Computed properties of Nb5CN4 (I4/m)

The starting structure is that of NbN (Fm-3m), with 1/5 of the N replaced by C in one ordered arrangement.

We optimised the atoms and lattice with plane-wave PBEsol, keeping the symmetry. For comparison we relaxed it with the machine-learned potential SevenNet-0.

Computing times, on virtual CPUs of a shared Intel Xeon (Granite Rapids) server
Method | k-points | One run
PBEsol | 8×8×8 | 65 s on 1 CPU
r2SCAN | 8×8×8 | 40 s on 1 CPU
SevenNet-0 | n/a | under 1 s on 1 CPU
One run is the wall time to compute the 10-atom cell from scratch, at fixed geometry with those k-points, plus any analysis of its bands, orbitals and charges, which differs between methods.

The density of states is a broadened average over interpolated bands, and can be 20% or more from the value at the Fermi level itself. The formation energy's elemental references include diamond-cubic C.

The crystal is tetragonal (I4/m). Its primitive cell in extended XYZ format, in Å:
10
Lattice="-3.4883 3.4883 2.1842 3.4883 -3.4883 2.1842 3.4883 3.4883 -2.1842" pbc="T T T"
C 0 0 0
N 2.158 0.652 2.184
N 1.33 2.836 0
N 4.141 1.33 0
N -0.652 2.158 2.184
Nb 0 0 2.184
Nb 2.723 -1.481 2.184
Nb 2.007 0.765 0
Nb 1.481 2.723 2.184
Nb 0.765 4.969 0

At 0 K, PBEsol finds no imaginary vibration at the zone centre, though SevenNet-0 finds it unstable, with imaginary vibration at the zone centre (down to 74i cm⁻¹).

Property | PBEsol | SevenNet-0
Formation energy (eV/atom) | −1.085 | −0.902
Volume per atom (Å³) | 10.63 | 11.15
Bulk modulus (GPa) | 326 | n/a
Density of states at E_F (states/eV per atom) | 0.39 | n/a
Shear modulus (GPa) | 151 | n/a
Highest phonon at Γ (cm⁻¹) | 676 | 674

It has no band gap in PBEsol, and the states at the Fermi level are mainly Nb d.